AlAsS2 (P2/c)

AlAsS2 was modelled from AlBiS2 (P2/c) by replacing Bi by As.

How was it computed?
Structure relaxed by PBEsol in the program VASP. Relaxed separately: the machine-learned potential PET-OMAD-S and r2SCAN (GPAW).

Computing times, on virtual CPUs of a shared Intel Xeon server
Method | k-points | One run
PBEsol (VASP) | 5×11×7 | not given
r2SCAN (GPAW) | 5×11×7 | 2.7 min on 8 CPUs
OFR2 (VASP) | 5×11×7 | not given
HSE06 (VASP) | 4×10×6 | not given
RPA@r2SCAN (VASP) | n/a | not given
PET-OMAD-S | n/a | under 1 s on 1 CPU
One run is the wall time to compute the 8-atom cell from scratch, at fixed geometry with those k-points, plus any analysis of its bands, orbitals and charges, which differs between methods. HSE06 (VASP) takes its exact exchange from every second k-point along each axis. The RPA's time for a cell covers about twenty starts of its program, on the primitive cell and several k-meshes, which count as one run.

A machine-learned potential finds that this structure, once disturbed, distorts and gains at least 145 meV per atom. The formation energy's elemental references include the S8 molecule. The density of states is a broadened average over interpolated bands, and can be 20% or more from the value at the Fermi level itself.

Where are the atoms?
{"space_group": "P2/c (No. 13)", "abc_angstrom": [7.904, 3.396, 5.875], "angles": [90, 104.51, 90], "sites": [["Al", "2f", 0.5, 0.7453, 0.25], ["S", "4g", 0.3251, 0.24, 0.3579], ["As", "2e", 0, 0.1634, 0.25]]}

What does the calculation predict?
Method | Formation energy (eV/atom) | Volume per atom (Å³) | Density of states at E_F (states/eV per atom)
PBEsol | −0.576 | 19.08 | 0.16
PET-OMAD-S | −0.566 | 19.13 | n/a
r2SCAN | −0.626 | 19.52 | 0.16

It has no band gap in PBEsol, and the states at the Fermi level are mainly As p and S p. It has none in HSE06 either.

What is known of its stability?
At 0 K, PET-OMAD-S finds it unstable, with imaginary vibration at the zone centre (down to 123i cm⁻¹). The RPA's numerical error is about 5 meV per atom in a crystal with a clear gap and 15 in one without, or at times three times that, so it doesn't resolve smaller differences. In RPA@r2SCAN (VASP), at the PBEsol geometry and so with some strain energy, this crystal's formation energy from the elements is −0.741 eV/atom.